Relaxed structures: AlBSb2

Biaxial strain was applied to AlBSb2 in the (0001) plane. Positive strain is tensile. Indices refer to the conventional cell of the ordered crystal (R3m). On the cubic axes of the simpler crystal in which B and Al aren't told apart, (0001) is of the type {111}. The atoms and the rest of the lattice relaxed, so that the only stress is the imposed one.

AlBSb2 (R3m), +0.75% biaxial strain in the (0001) plane, relaxed in r2SCAN (VASP):
{"group": "R3m", "cell": {"a": 4.064, "c": 20.242}, "sites": [["Al", "3a", 0, 0, 0.4992], ["B", "3a", 0, 0, 0.9987], ["Sb", "3a", 0, 0, 0.3669], ["Sb", "3a", 0, 0, 0.8852]]}

AlBSb2 (R3m), +0.75% biaxial strain in the (0001) plane, relaxed in PBEsol (VASP):
{"group": "R3m", "cell": {"a": 4.031, "c": 20.229}, "sites": [["Al", "3a", 0, 0, 0.5015], ["B", "3a", 0, 0, 0.001], ["Sb", "3a", 0, 0, 0.1139], ["Sb", "3a", 0, 0, 0.6336]]}

AlBSb2 (R3m), +1.5% biaxial strain in the (0001) plane, relaxed in r2SCAN (VASP):
{"group": "R3m", "cell": {"a": 4.095, "c": 20.182}, "sites": [["Al", "3a", 0, 0, 0.4995], ["B", "3a", 0, 0, 0.9987], ["Sb", "3a", 0, 0, 0.3669], ["Sb", "3a", 0, 0, 0.8849]]}

AlBSb2 (R3m), +1.5% biaxial strain in the (0001) plane, relaxed in PBEsol (VASP):
{"group": "R3m", "cell": {"a": 4.061, "c": 20.163}, "sites": [["Al", "3a", 0, 0, 0.5012], ["B", "3a", 0, 0, 0.001], ["Sb", "3a", 0, 0, 0.1142], ["Sb", "3a", 0, 0, 0.6337]]}

AlBSb2 (R3m), +2.25% biaxial strain in the (0001) plane, relaxed in r2SCAN (VASP):
{"group": "R3m", "cell": {"a": 4.125, "c": 20.123}, "sites": [["Al", "3a", 0, 0, 0.4999], ["B", "3a", 0, 0, 0.9987], ["Sb", "3a", 0, 0, 0.3669], ["Sb", "3a", 0, 0, 0.8846]]}

AlBSb2 (R3m), +2.25% biaxial strain in the (0001) plane, relaxed in PBEsol (VASP):
{"group": "R3m", "cell": {"a": 4.091, "c": 20.1}, "sites": [["Al", "3a", 0, 0, 0.4992], ["B", "3a", 0, 0, 0.9991], ["Sb", "3a", 0, 0, 0.3663], ["Sb", "3a", 0, 0, 0.8854]]}

AlBSb2 (R3m), +2.25% biaxial strain in the (0001) plane, other dimensions held, relaxed in r2SCAN (VASP):
{"group": "R3m", "cell": {"a": 4.125, "c": 20.309}, "sites": [["Al", "3a", 0, 0, 0.4998], ["B", "3a", 0, 0, 0.9984], ["Sb", "3a", 0, 0, 0.3669], ["Sb", "3a", 0, 0, 0.8848]]}

AlBSb2 (R3m), +2.25% biaxial strain in the (0001) plane, other dimensions held, relaxed in PBEsol (VASP):
{"group": "R3m", "cell": {"a": 4.091, "c": 20.295}, "sites": [["Al", "3a", 0, 0, 0.4991], ["B", "3a", 0, 0, 0.9988], ["Sb", "3a", 0, 0, 0.3664], ["Sb", "3a", 0, 0, 0.8857]]}
